Monoclinic CuAgCdSiS2Te2 from first principles

CuAgCdSiS2Te2 was derived from Cu2CdSiS2Te2 (Fmm2) by replacing 50% of the Cu by Ag in an ordered pattern.

Structure relaxed by HSE06 in our DFT code. Relaxed separately: r2SCAN (our DFT code) and the hybrid HISS+SOC (our DFT code).

Computing times, on virtual CPUs of a shared AMD EPYC server
Method | k-points | One run
HSE06 (our DFT code) | 3×3×3 | 1.9 min on 1 CPU
r2SCAN (our DFT code) | 7×7×7 | 3.7 min on 2 CPUs
LAK (VASP) | 7×7×7 | not given
HISS+SOC (our DFT code) | 3×3×3 | 7 min on 8 CPUs
One run is the wall time to compute the 8-atom cell from scratch, at fixed geometry with those k-points, plus any analysis of its bands, orbitals and charges, which differs between methods. Semilocal runs correct the energies, forces and stresses of HSE06 (our DFT code) and HISS+SOC (our DFT code) for a coarse k-mesh, and a single run's time leaves them out.

The formation energy's elemental references include the S8 molecule. HISS is a doubly range-separated hybrid on PBE, with exact exchange only at middle range. The HSE06 k-mesh is coarse, which can put its gap about 0.05 eV off.

data_CuAgCdSiS2Te2
_symmetry_space_group_name_H-M 'C2'
_symmetry_Int_Tables_number 5
_cell_length_a 8.271
_cell_length_b 11.429
_cell_length_c 5.867
_cell_angle_alpha 90
_cell_angle_beta 133.39
_cell_angle_gamma 90
loop_
_atom_site_label
_atom_site_fract_x
_atom_site_fract_y
_atom_site_fract_z
Si1 0 0.7098 0
S1 0.3021 0.1015 0.0311
Ag1 0 0.9973 0.5
Cu1 0 0.4996 0.5
Cd1 0 0.2144 0
Te1 0.26 0.3483 0.5464

Property | Method and value
Band gap (eV) | HSE06 gives 1.04, r2SCAN gives 0.57, HISS+SOC gives 1.40
Formation energy (eV/atom) | HSE06 gives −0.408, r2SCAN gives −0.377
Volume per atom (Å³) | HSE06 gives 25.19, r2SCAN gives 24.88, HISS+SOC gives 24.92
Harmonic-mean electron mass (m_e) | r2SCAN gives 0.165, HISS+SOC gives 0.208
Harmonic-mean hole mass (m_e) | r2SCAN gives 0.52, HISS+SOC gives 0.45

In HSE06 the gap is indirect. LDA in the program GPAW disagrees on the band gap, giving 0.08 eV. N12 in the program VASP disagrees on the formation energy, giving −0.243 eV/atom.

At 0 K, HSE06 finds no imaginary vibration at the zone centre.